Relaxed structures: Sn2MgO3

Biaxial strain was applied to Sn2MgO3 in the (001) plane. Positive strain is tensile. Indices refer to the conventional cell of the ordered crystal (P4/nmm). The atoms and the rest of the lattice relaxed, so that the only stress is the imposed one.

Sn2MgO3 (P4/nmm), -0.75% biaxial strain in the (001) plane, relaxed in rev-vdW-DF2 (VASP):
{"group": "P4/nmm", "origin": 2, "cell": {"a": 3.886, "c": 13.89}, "sites": [["Mg", "2c", 0.25, 0.25, 0.9855], ["O", "2a", 0.25, 0.75, 0], ["O", "4f", 0.25, 0.75, 0.3266], ["Sn", "2c", 0.25, 0.25, 0.4095], ["Sn", "2c", 0.25, 0.25, 0.7561]]}

Sn2MgO3 (P4/nmm), -1.5% biaxial strain in the (001) plane, relaxed in rev-vdW-DF2 (VASP):
{"group": "P4/nmm", "origin": 2, "cell": {"a": 3.857, "c": 13.992}, "sites": [["Mg", "2c", 0.25, 0.25, 0.9832], ["O", "2a", 0.25, 0.75, 0], ["O", "4f", 0.25, 0.75, 0.3268], ["Sn", "2c", 0.25, 0.25, 0.4098], ["Sn", "2c", 0.25, 0.25, 0.7561]]}

Sn2MgO3 (P4/nmm), -2.25% biaxial strain in the (001) plane, relaxed in rev-vdW-DF2 (VASP):
{"group": "P4/nmm", "origin": 2, "cell": {"a": 3.828, "c": 14.092}, "sites": [["Mg", "2c", 0.25, 0.25, 0.9807], ["O", "2a", 0.25, 0.75, 0], ["O", "4f", 0.25, 0.75, 0.327], ["Sn", "2c", 0.25, 0.25, 0.4101], ["Sn", "2c", 0.25, 0.25, 0.756]]}

Sn2MgO3 (P4/nmm), -2.25% biaxial strain in the (001) plane, other dimensions held, relaxed in rev-vdW-DF2 (VASP):
{"group": "P4/nmm", "origin": 2, "cell": {"a": 3.828, "c": 13.793}, "sites": [["Mg", "2c", 0.25, 0.25, 0.9816], ["O", "2a", 0.25, 0.75, 0], ["O", "4f", 0.25, 0.75, 0.3272], ["Sn", "2c", 0.25, 0.25, 0.4117], ["Sn", "2c", 0.25, 0.25, 0.7572]]}
